Relaxed structures: CoNiSi4

Biaxial strain was applied to CoNiSi4 in the (001) plane. Positive strain is tensile. Indices refer to the conventional cell of the ordered crystal (C2/m). On the cubic axes of the simpler crystal in which Co and Ni aren't told apart, (001) is of the type {311}. The atoms and the rest of the lattice relaxed, so that the only stress is the imposed one.

CoNiSi4 (C2/m), -0.8% biaxial strain in the (001) plane, relaxed in PBEsol (VASP):
{"group": "C2/m", "cell": {"a": 12.41, "b": 3.739, "c": 6.58, "beta": 99.57}, "sites": [["Co", "4i", 0.1244, 0, 0.3726], ["Ni", "4i", 0.1256, 0.5, 0.8752], ["Si", "4i", 0.0626, 0, 0.6823], ["Si", "4i", 0.063, 0.5, 0.1898], ["Si", "4i", 0.1865, 0, 0.0659], ["Si", "4i", 0.1877, 0.5, 0.5584]]}

CoNiSi4 (C2/m), -1.6% biaxial strain in the (001) plane, relaxed in PBEsol (VASP):
{"group": "C2/m", "cell": {"a": 12.31, "b": 3.709, "c": 6.623, "beta": 99.06}, "sites": [["Co", "4i", 0.1245, 0, 0.3726], ["Ni", "4i", 0.1255, 0.5, 0.8752], ["Si", "4i", 0.0629, 0, 0.6817], ["Si", "4i", 0.0635, 0.5, 0.1895], ["Si", "4i", 0.1862, 0, 0.0662], ["Si", "4i", 0.1873, 0.5, 0.5588]]}

CoNiSi4 (C2/m), -2.4% biaxial strain in the (001) plane, relaxed in PBEsol (VASP):
{"group": "C2/m", "cell": {"a": 12.21, "b": 3.679, "c": 6.666, "beta": 98.52}, "sites": [["Co", "4i", 0.1246, 0, 0.3725], ["Ni", "4i", 0.1254, 0.5, 0.8751], ["Si", "4i", 0.0631, 0, 0.6811], ["Si", "4i", 0.0638, 0.5, 0.1894], ["Si", "4i", 0.186, 0, 0.0664], ["Si", "4i", 0.187, 0.5, 0.559]]}

CoNiSi4 (C2/m), -2.4% biaxial strain in the (001) plane, other dimensions held, relaxed in PBEsol (VASP):
{"group": "C2/m", "cell": {"a": 12.21, "b": 3.679, "c": 6.531, "beta": 99.9}, "sites": [["Co", "4i", 0.1244, 0, 0.3726], ["Ni", "4i", 0.1256, 0.5, 0.8753], ["Si", "4i", 0.0631, 0, 0.6817], ["Si", "4i", 0.0633, 0.5, 0.1886], ["Si", "4i", 0.1862, 0, 0.0667], ["Si", "4i", 0.1874, 0.5, 0.5595]]}
